Relaxed structures from a DFT study of P on Zn's site in ZnSe (F-43m)

They can include metastable forms and reference structures, such as a clean host or a free molecule. Learned potentials proposed many of the starting structures, and made any amorphous part.

A periodic cell (PSe64Zn63, charge -1), relaxed in r2SCAN:
128
Lattice="-11.333 0 11.333 0 11.333 11.333 -11.333 11.333 0" pbc="T T T"
Zn -2.769 2.798 0.056
Zn -5.666 2.849 2.83
Zn -14.169 11.368 2.881
Se -4.245 4.256 4.246
Se -7.091 7.094 4.235
Se -9.927 9.935 4.227
Se -12.728 12.775 4.252
Zn -8.487 2.85 5.645
Zn -5.676 5.673 5.646
Zn -8.531 8.51 5.638
Zn -2.844 8.47 5.65
Zn -5.696 11.319 5.648
Zn -14.152 8.487 5.682
Zn -16.959 11.332 5.656
Zn -11.333 11.342 5.663
Zn -14.146 14.18 5.666
Se -7.082 4.258 7.077
Se -9.922 7.08 7.079
Se -4.275 7.085 7.079
Se -12.743 9.919 7.093
Se -7.111 9.909 7.077
Se -15.568 12.765 7.083
Se -9.921 12.759 7.094
Se -12.743 15.593 7.082
Zn -19.66 11.409 8.444
Zn -2.938 11.35 8.419
Zn -11.272 2.805 8.516
Zn -5.652 2.854 8.501
Zn -14.136 5.641 8.516
Zn -8.513 5.66 8.5
Zn -2.848 5.66 8.473
Zn -16.979 8.489 8.509
Zn -11.329 8.502 8.506
Zn -5.701 8.5 8.5
Zn -14.164 11.344 8.504
Zn -8.508 11.343 8.503
Zn -11.337 14.19 8.511
Zn -5.682 14.186 8.525
Zn -0.596 9.111 9.131
Se -9.896 4.236 9.937
Se -12.734 7.077 9.929
Se -7.104 7.075 9.922
Se -15.567 9.92 9.925
Se -9.914 9.916 9.929
Se -4.279 9.901 9.916
Se -7.092 12.749 9.933
Se -18.378 12.806 9.948
Se -12.746 12.754 9.927
Se -15.58 15.589 9.922
Se -9.912 15.6 9.918
Se -12.843 18.375 9.979
P -0.292 10.739 10.826
Zn -16.948 5.631 11.328
Zn -5.708 5.633 11.336
Zn -11.317 5.658 11.346
Zn -19.729 8.5 11.326
Zn -14.156 8.502 11.34
Zn -16.993 11.34 11.335
Zn -11.333 11.338 11.344
Zn -5.672 11.327 11.34
Zn -14.165 14.173 11.342
Zn -8.512 14.181 11.335
Zn -11.325 17.012 11.335
Zn -8.505 8.498 11.355
Zn -19.865 14.136 11.432
Zn -14.311 19.736 11.394
Se -21.292 12.75 12.732
Se -7.08 15.589 12.747
Se -9.912 18.46 12.721
Se -12.713 4.238 12.777
Se -15.567 7.076 12.753
Se -9.909 7.078 12.775
Se -18.403 9.947 12.774
Se -12.74 9.914 12.763
Se -7.087 9.916 12.77
Se -9.913 12.749 12.762
Se -4.249 12.744 12.759
Se -15.572 12.754 12.763
Se -18.416 15.578 12.78
Se -12.746 15.589 12.759
Se -15.682 18.347 12.818
Se -12.932 21.139 12.822
Zn -19.883 11.423 14.118
Zn -8.51 17.032 14.134
Zn -14.139 5.667 14.167
Zn -16.996 8.511 14.151
Zn -11.328 8.503 14.197
Zn -14.161 11.336 14.175
Zn -8.502 11.333 14.191
Zn -22.549 14.162 14.173
Zn -17 14.164 14.188
Zn -11.338 14.168 14.17
Zn -19.818 17 14.206
Zn -14.171 16.99 14.187
Zn -17.033 19.834 14.219
Zn -11.351 19.844 14.164
Se -12.735 7.067 15.596
Se -15.584 9.913 15.582
Se -9.896 9.904 15.609
Se -18.421 12.746 15.589
Se -12.735 12.742 15.597
Se -7.064 12.754 15.582
Se -21.229 15.603 15.629
Se -15.575 15.571 15.607
Se -9.907 15.593 15.565
Se -18.423 18.415 15.635
Se -12.74 18.396 15.595
Se -15.562 21.237 15.596
Zn -11.304 11.326 17.013
Zn -19.814 14.176 17.014
Zn -14.157 14.157 17.011
Zn -16.996 16.992 17.025
Zn -11.331 16.979 17.008
Zn -22.584 17.048 17.062
Zn -19.883 19.769 17.101
Se -12.815 9.949 18.373
Se -9.868 12.746 18.408
Se -15.656 12.782 18.381
Se -12.72 15.544 18.439
Se -18.42 15.594 18.448
Se -15.55 18.392 18.435
Se -18.339 21.233 18.375
Se -21.353 18.497 18.516
Zn -19.882 17.076 19.778
Se -20.89 21.061 20.95
Se -12.791 12.695 21.177
Se -18.35 18.358 21.249
Se -15.523 15.531 21.271

A periodic cell (PSe64Zn63, charge -2, net moment 1 μB), relaxed in r2SCAN:
128
Lattice="-11.333 0 11.333 0 11.333 11.333 -11.333 11.333 0" pbc="T T T"
Zn -8.698 8.706 0.069
Zn -2.808 0.013 2.807
Zn -5.642 2.848 2.794
Se -4.233 4.267 4.23
Se -7.079 7.099 4.225
Se -9.916 9.919 4.214
Se -12.722 12.768 4.22
Zn -5.572 0.019 5.57
Zn -2.794 2.846 5.636
Zn -8.476 2.871 5.626
Zn -5.65 5.694 5.638
Zn -8.507 8.523 5.637
Zn -11.327 11.333 5.631
Se -7.064 4.277 7.062
Se -9.911 7.093 7.07
Se -4.244 7.098 7.074
Se -12.745 9.92 7.073
Se -7.085 9.918 7.078
Se -15.552 12.767 7.054
Se -9.917 12.751 7.075
Se -12.728 15.582 7.06
Zn -8.245 0.244 8.29
Zn -5.624 2.872 8.47
Zn -8.499 5.677 8.496
Zn -2.828 5.652 8.465
Zn -11.331 8.507 8.491
Zn -5.649 8.53 8.508
Zn -14.17 11.334 8.487
Zn -8.497 11.35 8.493
Zn -11.329 14.178 8.499
Zn -0.348 8.979 9.015
Se -9.905 4.266 9.906
Se -12.747 7.095 9.907
Se -7.077 7.093 9.912
Se -15.589 9.914 9.895
Se -9.915 9.924 9.913
Se -4.222 9.92 9.918
Se -12.751 12.744 9.913
Se -18.352 12.845 9.926
Se -7.081 12.752 9.917
Se -15.565 15.585 9.913
Se -9.907 15.59 9.9
Se -12.822 18.349 9.954
P -10.853 21.323 10.947
Zn -5.682 5.647 11.327
Zn -11.325 5.671 11.327
Zn -14.17 8.514 11.32
Zn -8.497 8.508 11.334
Zn -17.003 11.332 11.305
Zn -11.336 11.337 11.333
Zn -5.637 11.334 11.328
Zn -14.17 14.156 11.336
Zn -8.508 14.178 11.323
Zn -11.337 16.98 11.331
Zn -19.896 14.146 11.393
Zn -14.196 19.801 11.41
Se -21.317 12.691 12.645
Se -12.741 4.262 12.739
Se -15.578 7.093 12.731
Se -12.749 9.922 12.748
Se -7.08 9.924 12.75
Se -15.584 12.74 12.75
Se -9.918 12.747 12.75
Se -4.225 12.77 12.724
Se -18.416 15.574 12.744
Se -7.072 15.584 12.729
Se -9.91 7.097 12.752
Se -18.424 9.961 12.751
Se -12.759 15.56 12.762
Se -15.635 18.368 12.78
Se -9.94 18.381 12.768
Se -12.818 21.199 12.805
Zn -14.142 5.693 14.145
Zn -17.001 8.522 14.129
Zn -19.893 11.434 14.1
Zn -22.581 14.134 14.075
Zn -8.49 16.999 14.141
Zn -11.327 8.516 14.179
Zn -14.162 11.342 14.171
Zn -8.499 11.334 14.175
Zn -17.01 14.162 14.167
Zn -11.34 14.154 14.175
Zn -19.816 17 14.166
Zn -14.177 16.985 14.178
Zn -17.018 19.825 14.182
Zn -11.393 19.82 14.167
Se -21.228 15.562 15.55
Se -15.54 21.235 15.542
Se -12.729 7.086 15.584
Se -15.574 9.914 15.579
Se -9.899 9.914 15.6
Se -18.415 12.745 15.582
Se -12.741 12.736 15.601
Se -7.059 12.769 15.552
Se -15.591 15.566 15.592
Se -9.914 15.591 15.561
Se -18.427 18.417 15.598
Se -12.763 18.375 15.616
Zn -14.133 8.506 17.007
Zn -16.998 11.338 16.99
Zn -11.291 11.332 17.033
Zn -19.818 14.181 16.994
Zn -14.165 14.166 17.01
Zn -22.582 16.997 16.988
Zn -17.005 16.998 17.003
Zn -11.332 16.98 17.013
Zn -14.173 19.821 17.008
Zn -19.871 19.788 17.075
Se -18.28 21.269 18.273
Se -12.781 9.977 18.435
Se -15.609 12.768 18.407
Se -9.902 12.834 18.38
Se -18.429 15.599 18.423
Se -12.741 15.571 18.424
Se -21.332 18.424 18.431
Se -15.596 18.417 18.427
Zn -17.009 14.196 19.825
Zn -14.166 17.001 19.817
Zn -19.849 17.092 19.796
Zn -14.14 11.467 19.881
Zn -11.39 14.133 19.907
Zn -17.066 19.815 19.851
Se -20.559 20.954 20.506
Se -15.556 15.571 21.237
Se -12.651 12.674 21.321
Se -18.425 18.404 21.308
Zn -14.077 14.129 22.582
Zn -16.985 16.996 22.614

A periodic cell (PSe64Zn63, net moment 1 μB), relaxed in r2SCAN:
128
Lattice="-11.333 0 11.333 0 11.333 11.333 -11.333 11.333 0" pbc="T T T"
P -10.857 10.86 0.473
Zn -5.672 2.854 2.834
Zn -8.505 5.694 2.828
Zn -2.926 0.051 2.889
Zn -0.057 2.878 2.86
Zn -8.456 11.32 2.877
Se -7.083 7.098 4.249
Se -4.25 4.266 4.253
Se -9.926 9.917 4.252
Se -12.762 12.754 4.262
Zn -5.666 0.009 5.666
Zn -8.498 2.855 5.66
Zn -2.837 2.858 5.676
Zn -11.333 5.641 5.695
Zn -5.665 5.688 5.667
Zn -14.168 8.492 5.676
Zn -8.505 8.504 5.673
Zn -11.336 11.334 5.675
Zn -5.64 11.319 5.692
Zn -8.496 14.155 5.672
Se -7.079 4.266 7.082
Se -9.918 7.084 7.087
Se -4.248 7.098 7.085
Se -12.753 9.916 7.087
Se -7.087 9.915 7.091
Se -15.581 12.76 7.083
Se -9.922 12.75 7.088
Se -12.751 15.595 7.089
Zn -8.441 0.055 8.406
Zn -5.654 2.858 8.493
Zn -8.502 5.672 8.502
Zn -2.831 5.692 8.502
Zn -16.989 8.492 8.498
Zn -11.337 8.498 8.504
Zn -5.668 8.506 8.51
Zn -14.167 11.342 8.498
Zn -8.501 11.338 8.507
Zn -11.335 14.176 8.502
Zn -8.492 16.992 8.498
Se -9.932 4.249 9.897
Se -12.749 7.075 9.916
Se -7.084 7.08 9.923
Se -15.578 9.916 9.912
Se -9.918 9.915 9.919
Se -4.255 9.933 9.908
Se -18.4 12.756 9.903
Se -12.749 12.754 9.916
Se -7.085 12.752 9.921
Se -15.576 15.596 9.915
Se -9.918 15.588 9.919
Se -12.746 18.438 9.921
Zn -8.469 2.883 11.272
Zn -16.97 5.641 11.334
Zn -11.33 5.661 11.335
Zn -14.161 8.498 11.328
Zn -8.501 8.499 11.335
Zn -2.885 8.489 11.315
Zn -16.989 11.334 11.33
Zn -11.332 11.338 11.334
Zn -5.667 11.335 11.341
Zn -14.164 14.176 11.33
Zn -8.499 14.173 11.335
Zn -17.004 16.997 11.338
Zn -11.331 17.011 11.334
Se -12.766 4.248 12.734
Se -15.577 7.083 12.748
Se -9.916 7.076 12.749
Se -18.411 9.917 12.741
Se -12.746 9.915 12.748
Se -15.577 12.75 12.744
Se -4.263 12.777 12.742
Se -12.747 15.588 12.748
Se -9.924 18.442 12.742
Se -7.087 9.916 12.752
Se -21.167 12.84 12.824
Se -9.915 12.753 12.75
Se -18.41 15.574 12.751
Se -7.088 15.596 12.754
Se -15.597 18.401 12.76
Se -12.906 21.172 12.891
Zn -14.161 5.671 14.163
Zn -8.505 5.657 14.161
Zn -16.99 8.503 14.162
Zn -11.33 8.499 14.164
Zn -5.681 8.494 14.166
Zn -14.158 11.338 14.165
Zn -8.496 11.342 14.169
Zn -16.994 14.155 14.17
Zn -11.331 14.174 14.167
Zn -14.168 16.993 14.173
Zn -11.359 19.8 14.211
Se -12.741 7.079 15.582
Se -15.573 9.914 15.579
Se -9.913 9.916 15.579
Se -18.386 12.739 15.612
Se -12.744 12.752 15.581
Se -7.081 12.76 15.585
Se -21.248 15.573 15.588
Se -15.583 15.571 15.584
Se -9.911 15.596 15.578
Se -18.42 18.397 15.579
Se -12.758 18.38 15.619
Se -15.607 21.233 15.604
Zn -14.154 8.505 16.998
Zn -8.5 8.494 16.985
Zn -11.324 11.335 16.999
Zn -14.166 14.161 17.008
Zn -22.66 16.996 16.995
Zn -17 16.988 16.999
Se -12.756 9.932 18.412
Se -15.569 12.739 18.429
Se -9.924 12.777 18.403
Se -18.415 15.571 18.416
Se -12.745 15.56 18.43
Se -21.239 18.402 18.404
Se -15.581 18.4 18.418
Se -18.394 21.234 18.392
Zn -11.351 8.49 19.784
Zn -16.99 14.161 19.832
Zn -14.165 16.98 19.833
Zn -14.113 11.389 19.886
Zn -11.392 14.109 19.882
Se -21.105 21.177 21.097
Se -18.38 18.381 21.241
Se -12.669 12.668 21.33
Se -15.569 15.56 21.253
Zn -14.117 14.11 22.607
Zn -19.786 19.799 22.643

A periodic cell (PSe64Zn63, charge +2, net moment 1 μB), relaxed in r2SCAN:
128
Lattice="-11.333 0 11.333 0 11.333 11.333 -11.333 11.333 0" pbc="T T T"
Zn -5.666 5.665 0.011
Zn -2.894 2.889 0.1
Zn -8.455 8.455 0.051
Zn -8.491 5.665 2.842
Zn -5.655 8.49 2.846
Zn -2.904 0.068 2.903
Zn -5.69 2.858 2.851
Zn -0.097 2.89 2.893
Zn -2.855 5.693 2.853
Zn -11.285 8.454 2.88
Zn -8.464 11.248 2.872
Se -7.084 7.085 4.249
Se -4.253 4.254 4.253
Se -9.928 9.915 4.268
Se -12.757 12.746 4.277
Zn -8.481 2.859 5.643
Zn -5.667 0.013 5.667
Zn -2.852 2.857 5.689
Zn -11.322 5.664 5.668
Zn -5.667 5.675 5.666
Zn -0.013 5.665 5.666
Zn -14.166 8.5 5.683
Zn -8.488 8.489 5.679
Zn -2.848 8.488 5.651
Zn -11.335 11.334 5.707
Zn -5.668 11.319 5.666
Zn -8.506 14.158 5.678
Se -7.08 4.254 7.08
Se -9.921 7.086 7.084
Se -4.25 7.085 7.083
Se -12.755 9.912 7.089
Se -7.088 9.918 7.087
Se -15.582 12.749 7.085
Se -9.917 12.751 7.091
Se -12.749 15.584 7.09
Zn -8.431 0.073 8.429
Zn -11.234 2.891 8.439
Zn -5.644 2.858 8.481
Zn -14.161 5.675 8.506
Zn -8.48 5.694 8.479
Zn -2.844 5.664 8.49
Zn -16.985 8.5 8.502
Zn -11.33 8.508 8.503
Zn -5.683 8.488 8.486
Zn -0.053 8.453 8.451
Zn -2.877 11.241 8.457
Zn -14.163 11.341 8.504
Zn -8.508 11.33 8.505
Zn -11.34 14.165 8.507
Zn -5.68 14.158 8.505
Zn -8.502 16.98 8.501
Se -9.917 4.279 9.916
Se -12.755 7.088 9.912
Se -7.084 7.086 9.92
Se -15.578 9.912 9.912
Se -9.918 9.915 9.917
Se -4.27 9.914 9.926
Se -18.388 12.748 9.911
Se -12.75 12.748 9.917
Se -7.092 12.751 9.916
Se -15.577 15.584 9.918
Se -9.916 15.578 9.916
Se -12.745 18.408 9.922
Zn -8.44 2.892 11.236
Zn -11.334 5.715 11.332
Zn -5.669 5.665 11.322
Zn -14.164 8.508 11.337
Zn -8.505 8.508 11.328
Zn -2.883 8.452 11.282
Zn -16.96 11.334 11.332
Zn -11.334 11.335 11.333
Zn -5.709 11.334 11.333
Zn -14.161 14.165 11.327
Zn -8.508 14.165 11.339
Zn -11.334 16.97 11.333
P -11.331 22.654 11.334
Se -12.75 4.279 12.75
Se -15.583 7.087 12.746
Se -18.4 9.916 12.74
Se -12.75 9.915 12.749
Se -21.31 12.717 12.687
Se -9.917 12.748 12.749
Se -7.09 15.584 12.748
Se -9.923 18.409 12.744
Se -9.913 7.088 12.754
Se -7.09 9.912 12.754
Se -4.278 12.746 12.756
Se -15.576 12.752 12.75
Se -18.428 15.566 12.753
Se -12.751 15.577 12.751
Se -15.582 18.412 12.76
Se -12.781 21.261 12.776
Zn -8.507 5.675 14.161
Zn -11.338 8.508 14.162
Zn -5.684 8.5 14.164
Zn -14.162 11.33 14.159
Zn -8.505 11.341 14.162
Zn -16.99 14.158 14.161
Zn -11.328 14.165 14.159
Zn -14.166 16.98 14.165
Se -12.747 7.086 15.582
Se -15.58 9.918 15.579
Se -9.913 9.912 15.577
Se -18.433 12.744 15.567
Se -7.085 12.749 15.581
Se -12.751 12.751 15.575
Se -21.248 15.566 15.573
Se -15.586 15.572 15.586
Se -9.918 15.585 15.576
Se -18.419 18.405 15.582
Se -12.76 18.413 15.581
Se -15.588 21.234 15.588
Zn -8.503 8.5 16.984
Zn -11.333 11.335 16.958
Zn -14.162 14.158 16.987
Zn -17.001 16.995 16.999
Se -12.741 9.914 18.396
Se -15.567 12.744 18.433
Se -9.911 12.748 18.387
Se -18.415 15.572 18.415
Se -12.753 15.564 18.429
Se -21.24 18.414 18.419
Se -15.583 18.404 18.419
Se -18.414 21.235 18.414
Se -15.571 15.563 21.248
Se -18.42 18.414 21.24
Se -21.227 21.268 21.222
Se -12.68 12.703 21.318

A periodic cell (PSe27Zn26, charge +1), relaxed in r2SCAN:
54
Lattice="-8.4998 0 8.4998 0 8.4998 8.4998 -8.4998 8.4998 0" pbc="T T T"
Zn -2.9 2.875 0.138
Zn -5.655 5.624 0.1
Zn -5.672 2.847 2.83
Zn -2.856 5.666 2.85
Zn -0.137 2.874 2.904
Zn -5.644 8.395 2.873
Se -4.256 4.246 4.256
Se -7.114 7.052 4.252
Se -9.952 9.881 4.265
Zn -5.595 0.014 5.589
Zn -8.504 2.889 5.618
Zn -2.877 8.387 5.638
Zn -2.832 2.846 5.669
Zn -0.106 5.619 5.651
Zn -11.34 5.662 5.687
Zn -5.668 5.682 5.664
Zn -8.498 8.503 5.665
Zn -5.692 11.304 5.694
Se -7.092 4.259 7.09
Se -9.922 7.078 7.078
Se -4.253 7.05 7.114
Se -12.74 9.912 7.086
Se -7.096 9.896 7.098
Se -9.944 12.74 7.118
P -7.653 0.843 7.659
Zn -5.614 2.898 8.496
Zn -8.489 5.707 8.486
Zn -11.305 8.519 8.484
Zn -5.665 8.503 8.497
Zn -8.499 11.337 8.498
Zn -11.291 14.217 8.6
Se -9.913 4.283 9.917
Se -12.728 7.084 9.905
Se -7.077 7.077 9.921
Se -15.648 9.863 9.874
Se -9.92 9.919 9.92
Se -7.117 12.743 9.944
Se -9.852 15.649 9.851
Se -4.264 9.882 9.953
Se -12.75 12.747 9.952
Zn -5.69 5.662 11.339
Zn -8.488 8.518 11.3
Zn -11.339 11.321 11.338
Zn -8.603 14.216 11.29
Zn -11.287 16.907 11.284
Se -9.905 7.081 12.724
Se -7.09 9.912 12.739
Se -12.741 15.541 12.741
Se -12.759 9.894 12.763
Se -15.602 12.725 12.769
Se -9.951 12.744 12.753
Se -12.763 12.725 15.605
Se -15.599 15.615 15.598
Se -9.867 9.842 15.666

A periodic cell (PSe27Zn26, charge -1), relaxed in r2SCAN:
54
Lattice="-8.4998 0 8.4998 0 8.4998 8.4998 -8.4998 8.4998 0" pbc="T T T"
Zn -2.769 2.755 0.061
Zn -5.718 2.917 2.807
Zn -2.919 0.102 2.972
Se -7.114 7.093 4.243
Se -4.273 4.265 4.253
Se -9.907 9.967 4.282
Zn -5.557 0.089 5.615
Zn -2.841 2.862 5.685
Zn -11.313 5.623 5.707
Zn -5.723 5.672 5.661
Zn -0.05 5.71 5.683
Zn -8.526 8.507 5.672
Zn -2.867 8.471 5.652
Zn -8.461 2.748 5.754
Se -7.079 4.226 7.11
Se -9.917 7.072 7.109
Se -4.312 7.08 7.074
Se -7.098 9.917 7.098
Se -12.74 9.961 7.113
Se -9.924 12.741 7.09
P -0.45 7.695 8.099
Zn -2.819 5.732 8.448
Zn -8.5 5.651 8.514
Zn -11.35 8.509 8.501
Zn -5.695 8.501 8.513
Zn -8.522 11.34 8.504
Zn -14.211 11.313 8.634
Se -15.669 9.879 9.839
Se -9.907 4.231 9.941
Se -12.773 7.089 9.91
Se -7.078 7.063 9.942
Se -9.921 9.913 9.93
Se -12.746 12.744 9.917
Se -7.135 12.823 9.891
Se -4.3 9.929 9.951
Se -10.223 15.487 10.179
Zn -11.358 5.67 11.304
Zn -8.502 8.499 11.333
Zn -14.257 8.584 11.26
Zn -16.884 11.306 11.298
Zn -11.369 11.338 11.348
Zn -14.148 14.135 11.362
Zn -8.579 14.174 11.394
Se -9.94 7.075 12.715
Se -12.779 9.888 12.739
Se -7.068 9.925 12.729
Se -9.902 12.649 12.831
Se -15.588 12.733 12.761
Se -12.724 15.545 12.798
Zn -14.165 11.335 14.157
Se -15.355 15.486 15.313
Se -9.894 9.735 15.634
Se -12.688 12.653 15.622
Zn -14.13 14.174 16.949

A periodic cell (PSe27Zn26, charge -1), relaxed in r2SCAN with forces of up to 0.12 eV/Å left:
54
Lattice="-8.4998 0 8.4998 0 8.4998 8.4998 -8.4998 8.4998 0" pbc="T T T"
P -8.037 7.803 0.503
Zn -5.666 2.893 2.837
Zn -8.427 5.764 2.795
Zn -5.673 8.47 2.819
Zn -2.939 0.128 2.906
Se -4.234 4.305 4.264
Se -7.07 7.115 4.305
Se -9.931 9.975 4.285
Zn -5.616 0.11 5.591
Zn -2.797 2.949 5.708
Zn -5.647 5.716 5.708
Zn -8.506 8.545 5.681
Se -7.099 4.28 7.068
Se -9.928 7.105 7.069
Se -4.232 7.139 7.096
Se -12.718 9.972 7.074
Se -7.084 9.96 7.081
Se -9.881 12.859 7.121
Zn -5.721 2.838 8.459
Zn -14.104 5.679 8.511
Zn -8.5 5.704 8.497
Zn -2.881 5.723 8.548
Zn -11.32 8.543 8.497
Zn -5.658 8.553 8.506
Zn -8.493 11.384 8.503
Se -9.924 4.278 9.904
Se -12.698 7.099 9.92
Se -7.084 7.122 9.912
Se -15.579 9.869 9.921
Se -9.911 9.958 9.913
Se -4.26 9.995 9.907
Se -12.801 12.721 9.9
Se -7.061 12.774 9.906
Se -10.158 15.516 10.189
Zn -8.537 2.836 11.288
Zn -5.685 5.679 11.313
Zn -8.487 8.553 11.342
Zn -11.287 5.718 11.354
Zn -11.344 11.376 11.357
Se -12.735 9.912 12.745
Se -7.087 9.988 12.746
Se -15.599 12.727 12.708
Se -9.893 12.775 12.73
Se -12.782 15.598 12.735
Se -9.89 7.134 12.771
Zn -8.439 5.731 14.144
Zn -14.139 11.358 14.135
Zn -11.334 14.175 14.123
Zn -11.258 8.644 14.232
Zn -8.616 11.344 14.205
Se -15.316 15.516 15.42
Se -12.712 12.74 15.557
Se -9.818 9.901 15.662
Zn -11.266 11.326 16.894

A periodic cell (PSe27Zn26, charge -2, net moment 1 μB), relaxed in r2SCAN:
54
Lattice="-8.4998 0 8.4998 0 8.4998 8.4998 -8.4998 8.4998 0" pbc="T T T"
Zn -5.732 2.991 2.785
Zn -2.986 0.185 2.876
Zn -8.585 5.757 2.856
Se -4.271 4.331 4.245
Se -7.104 7.147 4.23
Se -9.944 9.981 4.232
Zn -5.634 0.171 5.53
Zn -8.526 8.549 5.642
Zn -8.567 2.944 5.701
Zn -2.865 2.881 5.651
Zn -5.655 5.793 5.668
Zn -1.852 7.922 6.678
Se -7.061 4.346 7.074
Se -9.945 7.126 7.068
Se -4.212 7.116 7.143
Se -12.78 9.976 7.072
Se -7.099 9.95 7.079
Se -9.952 12.741 7.067
P -8.785 15.588 8.262
Zn -14.161 5.763 8.438
Zn -5.846 2.769 8.549
Zn -11.323 2.958 8.451
Zn -8.515 5.717 8.498
Zn -11.371 8.546 8.492
Zn -5.66 8.55 8.499
Zn -8.52 11.375 8.501
Zn -11.499 14.054 8.561
Se -15.711 9.76 9.806
Se -12.781 7.149 9.92
Se -7.09 7.133 9.928
Se -9.935 9.945 9.922
Se -4.314 10.057 9.888
Se -7.14 12.875 9.878
Se -9.937 4.351 9.958
Se -12.859 12.615 9.956
Se -10.327 15.473 10.178
Zn -8.462 2.775 11.17
Zn -5.694 5.661 11.32
Zn -14.174 8.752 11.344
Zn -11.341 5.797 11.368
Zn -8.516 8.549 11.367
Zn -11.432 11.265 11.437
Se -7.122 10.056 12.706
Se -15.558 12.624 12.661
Se -9.966 12.772 12.744
Se -12.792 15.631 12.718
Se -9.872 7.116 12.817
Se -12.634 9.781 12.886
Zn -16.945 14.061 14.033
Zn -14.08 11.271 14.084
Zn -11.368 14.209 14.144
Se -15.349 15.489 15.215
Se -12.778 12.783 15.548
Se -9.75 10.158 15.779

A periodic cell (PSe27Zn26, charge -2, net moment 1 μB), relaxed in r2SCAN with forces of up to 0.14 eV/Å left:
54
Lattice="-8.4998 0 8.4998 0 8.4998 8.4998 -8.4998 8.4998 0" pbc="T T T"
Zn -5.861 8.431 2.649
Zn -2.874 5.719 2.851
Zn -0.315 3.045 3.166
Se -4.274 4.251 4.245
Se -7.132 7.027 4.219
Se -10.036 9.839 4.305
Zn -8.503 8.474 5.644
Zn -2.834 2.877 5.68
Zn -5.684 5.681 5.678
Zn -0.029 5.805 5.806
Se -7.107 4.194 7.043
Se -12.652 9.82 6.957
Se -9.896 6.985 7.056
Se -4.244 7.055 7.09
Se -7.091 9.878 7.067
Se -9.933 12.765 7.109
Zn -5.922 2.405 8.243
Zn -8.491 5.583 8.519
Zn -11.293 8.453 8.452
Zn -5.672 8.457 8.492
Zn -2.791 11.225 8.452
Zn -8.503 11.329 8.479
Zn -11.343 14.164 8.635
P -15.611 9.064 9.041
Se -12.805 12.616 9.773
Se -9.877 15.613 9.845
Se -10.006 4.259 9.94
Se -7.088 7.016 9.92
Se -12.738 7.055 9.866
Se -9.908 9.875 9.892
Se -4.275 9.881 9.921
Se -7.084 12.743 9.891
Se -15.352 10.669 10.738
Zn -11.334 16.87 11.248
Zn -8.498 8.474 11.335
Zn -11.432 11.293 11.289
Zn -5.696 11.324 11.317
Zn -14.173 13.992 11.269
Zn -8.618 14.168 11.268
Se -7.072 9.878 12.745
Se -9.938 12.654 12.697
Se -12.739 15.45 12.662
Se -9.94 7.098 12.772
Se -12.736 9.803 12.752
Se -15.64 12.886 12.935
Zn -14.164 11.286 14.092
Zn -11.333 14.079 14.122
Zn -14.119 16.881 14.083
Zn -8.597 11.251 14.194
Zn -11.284 8.585 14.258
Se -12.724 12.654 15.563
Se -15.502 15.598 15.57
Se -9.802 9.815 15.705
Zn -14.153 14.134 16.905

A periodic cell (PSe27Zn26, net moment 1 μB), relaxed in r2SCAN:
54
Lattice="-8.4998 0 8.4998 0 8.4998 8.4998 -8.4998 8.4998 0" pbc="T T T"
Zn -2.831 2.845 0.062
P -0.282 0.247 0.424
Zn -5.637 2.81 2.844
Zn -2.817 5.667 2.865
Zn -5.632 8.466 2.856
Zn -8.486 11.362 2.892
Se -7.081 7.052 4.248
Se -9.888 9.865 4.244
Se -4.222 4.22 4.266
Zn -8.384 2.813 5.673
Zn -11.311 5.621 5.712
Zn -5.634 5.67 5.656
Zn -2.794 8.429 5.707
Zn -8.484 8.476 5.689
Zn -11.29 11.299 5.662
Zn -5.641 11.298 5.711
Zn -8.43 14.165 5.736
Se -7.037 4.253 7.1
Se -4.226 7.035 7.123
Se -9.895 7.05 7.11
Se -12.703 9.871 7.072
Se -7.063 9.87 7.116
Se -9.887 12.697 7.096
Zn -14.069 11.345 8.438
Zn -8.472 5.66 8.529
Zn -11.313 8.482 8.528
Zn -5.643 8.472 8.535
Zn -8.483 11.301 8.533
Zn -11.368 14.036 8.497
Se -12.733 7.053 9.933
Se -4.216 9.871 9.949
Se -7.061 12.712 9.938
Se -9.891 4.245 9.952
Se -7.049 7.044 9.957
Se -9.895 9.877 9.954
Se -15.46 10.05 9.982
Se -12.747 12.669 9.969
Se -10.11 15.34 10.093
Zn -8.474 8.476 11.367
Zn -11.309 11.284 11.384
Zn -14.149 14.124 11.376
Zn -8.49 14.072 11.387
Zn -11.371 16.941 11.408
Se -9.873 7.043 12.79
Se -12.718 9.856 12.812
Se -7.026 9.867 12.77
Se -15.553 12.719 12.813
Se -9.889 12.663 12.829
Se -12.752 15.514 12.818
Zn -14.165 16.915 14.22
Se -9.895 9.954 15.613
Se -12.735 12.712 15.627
Se -15.569 15.577 15.627
Zn -14.176 14.167 16.988

A periodic cell (PSe27Zn26, charge +3), relaxed in HSE06:
54
Lattice="-8.4998 0 8.4998 0 8.4998 8.4998 -8.4998 8.4998 0" pbc="T T T"
Zn -2.916 2.919 0.117
Zn -5.613 5.612 0.121
Zn -5.652 2.836 2.84
Zn -2.843 5.656 2.845
Zn -2.906 0.128 2.908
Zn -0.124 2.921 2.921
Zn -8.381 5.616 2.885
Zn -5.606 8.39 2.896
Se -4.247 4.238 4.251
Se -7.083 7.084 4.282
Se -9.898 9.901 4.285
Zn -5.59 0.136 5.59
Zn -8.38 2.915 5.586
Zn -0.122 5.606 5.606
Zn -2.902 8.394 5.597
Zn -2.839 2.838 5.659
Zn -11.317 5.693 5.683
Zn -5.65 5.657 5.658
Zn -8.493 8.496 5.71
Zn -5.69 11.321 5.688
Se -7.093 4.277 7.092
Se -9.914 7.08 7.086
Se -4.273 7.09 7.088
Se -12.713 9.902 7.102
Se -7.083 9.911 7.085
Se -9.907 12.709 7.093
Zn -5.587 2.915 8.377
Zn -2.892 5.607 8.381
Zn -8.501 5.713 8.501
P -16.983 8.489 8.501
Zn -11.289 8.495 8.508
Zn -5.71 8.498 8.494
Zn -8.499 11.292 8.501
Se -15.699 9.799 9.811
Se -9.808 15.698 9.801
Se -9.908 4.273 9.907
Se -12.72 7.086 9.917
Se -7.084 7.081 9.914
Se -9.915 9.912 9.917
Se -4.276 9.901 9.897
Se -7.088 12.708 9.913
Se -12.742 12.753 9.929
Zn -5.684 5.693 11.316
Zn -8.507 8.496 11.289
Zn -11.313 11.322 11.31
Se -9.914 7.089 12.723
Se -12.754 9.931 12.746
Se -7.1 9.905 12.715
Se -9.924 12.759 12.737
Se -15.567 12.757 12.762
Se -12.751 15.571 12.753
Se -12.764 12.761 15.571
Se -9.801 9.782 15.71
Se -15.691 15.683 15.687
